Crystal record: Cs2Na2PBr (P4mm)

The starting structure is that of CsNaSe (P4/nmm), with Se replaced by equal parts of P and Br in one ordered arrangement.

We optimised the atoms and lattice with plane-wave PBE in GPAW, keeping the symmetry. For comparison we relaxed it with the machine-learned potential PET-OMat-S.

Computing times, on virtual CPUs of a shared server
Method | k-points | One run
PBE (GPAW) | 5×5×3 | 45 s on 2 CPUs
HSE06 (VASP) | 3×3×2 | not given
PET-OMat-S | n/a | under 1 s on 1 CPU
One run is the wall time to compute the 6-atom cell from scratch, at fixed geometry with those k-points, plus any analysis of its bands, orbitals and charges, which differs between methods.

The formation energy's elemental references include the Br2 molecule and orthorhombic P.

data_Cs2Na2PBr
_symmetry_space_group_name_H-M 'P4mm'
_symmetry_Int_Tables_number 99
_cell_length_a 5.178
_cell_length_b 5.178
_cell_length_c 8.251
_cell_angle_alpha 90
_cell_angle_beta 90
_cell_angle_gamma 90
loop_
_atom_site_label
_atom_site_fract_x
_atom_site_fract_y
_atom_site_fract_z
Na1 0 0.5 0.9657
P1 0 0 0.8206
Br1 0.5 0.5 0.225
Cs1 0.5 0.5 0.6633
Cs2 0 0 0.3599

At 0 K, PBE finds no imaginary vibration at the zone centre.

Method | Formation energy (eV/atom) | Bulk modulus (GPa) | Shear modulus (GPa)
PBE | −0.778 | 12 | 6
PET-OMat-S | −0.781 | 12 | 6